Relaxed structures: ScInN2

Biaxial strain was applied to ScInN2 in the (001) plane. Positive strain is tensile. The atoms and the rest of the lattice relaxed, so that the only stress is the imposed one.

ScInN2 (P-4m2), -1% biaxial strain in the (001) plane, relaxed in PBE (VASP):
{"group": "P-4m2", "cell": {"a": 3.5, "c": 4.977}, "sites": [["In", "1c", 0.5, 0.5, 0.5], ["N", "2g", 0, 0.5, 0.236], ["Sc", "1a", 0, 0, 0]]}

ScInN2 (P-4m2), -1% biaxial strain in the (001) plane, relaxed in rSCAN (VASP):
{"group": "P-4m2", "cell": {"a": 3.475, "c": 4.939}, "sites": [["In", "1c", 0.5, 0.5, 0.5], ["N", "2g", 0, 0.5, 0.238], ["Sc", "1a", 0, 0, 0]]}

ScInN2 (P-4m2), -0.5% biaxial strain in the (001) plane, relaxed in PBEsol (Quantum ESPRESSO):
{"group": "P-4m2", "cell": {"a": 3.476, "c": 4.87}, "sites": [["In", "1c", 0.5, 0.5, 0.5], ["N", "2g", 0, 0.5, 0.2369], ["Sc", "1a", 0, 0, 0]]}

ScInN2 (P-4m2), -0.5% biaxial strain in the (001) plane, relaxed in PBE (VASP):
{"group": "P-4m2", "cell": {"a": 3.518, "c": 4.944}, "sites": [["In", "1c", 0.5, 0.5, 0.5], ["N", "2g", 0, 0.5, 0.2357], ["Sc", "1a", 0, 0, 0]]}

ScInN2 (P-4m2), -0.5% biaxial strain in the (001) plane, relaxed in rSCAN (VASP):
{"group": "P-4m2", "cell": {"a": 3.492, "c": 4.905}, "sites": [["In", "1c", 0.5, 0.5, 0.5], ["N", "2g", 0, 0.5, 0.2378], ["Sc", "1a", 0, 0, 0]]}

ScInN2 (P-4m2), +0.5% biaxial strain in the (001) plane, relaxed in PBEsol (Quantum ESPRESSO):
{"group": "P-4m2", "cell": {"a": 3.511, "c": 4.798}, "sites": [["In", "1c", 0.5, 0.5, 0.5], ["N", "2g", 0, 0.5, 0.2364], ["Sc", "1a", 0, 0, 0]]}

ScInN2 (P-4m2), +0.5% biaxial strain in the (001) plane, relaxed in PBE (VASP):
{"group": "P-4m2", "cell": {"a": 3.553, "c": 4.875}, "sites": [["In", "1c", 0.5, 0.5, 0.5], ["N", "2g", 0, 0.5, 0.2352], ["Sc", "1a", 0, 0, 0]]}

ScInN2 (P-4m2), +0.5% biaxial strain in the (001) plane, relaxed in rSCAN (VASP):
{"group": "P-4m2", "cell": {"a": 3.528, "c": 4.839}, "sites": [["In", "1c", 0.5, 0.5, 0.5], ["N", "2g", 0, 0.5, 0.2375], ["Sc", "1a", 0, 0, 0]]}

ScInN2 (P-4m2), +1% biaxial strain in the (001) plane, relaxed in PBE (VASP):
{"group": "P-4m2", "cell": {"a": 3.571, "c": 4.84}, "sites": [["In", "1c", 0.5, 0.5, 0.5], ["N", "2g", 0, 0.5, 0.2349], ["Sc", "1a", 0, 0, 0]]}

ScInN2 (P-4m2), +1% biaxial strain in the (001) plane, relaxed in rSCAN (VASP):
{"group": "P-4m2", "cell": {"a": 3.545, "c": 4.798}, "sites": [["In", "1c", 0.5, 0.5, 0.5], ["N", "2g", 0, 0.5, 0.2372], ["Sc", "1a", 0, 0, 0]]}

ScInN2 (P-4m2), +1% biaxial strain in the (001) plane, other dimensions held, relaxed in PBEsol (Quantum ESPRESSO):
{"group": "P-4m2", "cell": {"a": 3.529, "c": 4.835}, "sites": [["In", "1c", 0.5, 0.5, 0.5], ["N", "2g", 0, 0.5, 0.2363], ["Sc", "1a", 0, 0, 0]]}

ScInN2 (P-4m2), +1% biaxial strain in the (001) plane, other dimensions held, relaxed in PBE (VASP):
{"group": "P-4m2", "cell": {"a": 3.571, "c": 4.91}, "sites": [["In", "1c", 0.5, 0.5, 0.5], ["N", "2g", 0, 0.5, 0.235], ["Sc", "1a", 0, 0, 0]]}

ScInN2 (P-4m2), +1% biaxial strain in the (001) plane, other dimensions held, relaxed in rSCAN (VASP):
{"group": "P-4m2", "cell": {"a": 3.545, "c": 4.872}, "sites": [["In", "1c", 0.5, 0.5, 0.5], ["N", "2g", 0, 0.5, 0.2373], ["Sc", "1a", 0, 0, 0]]}
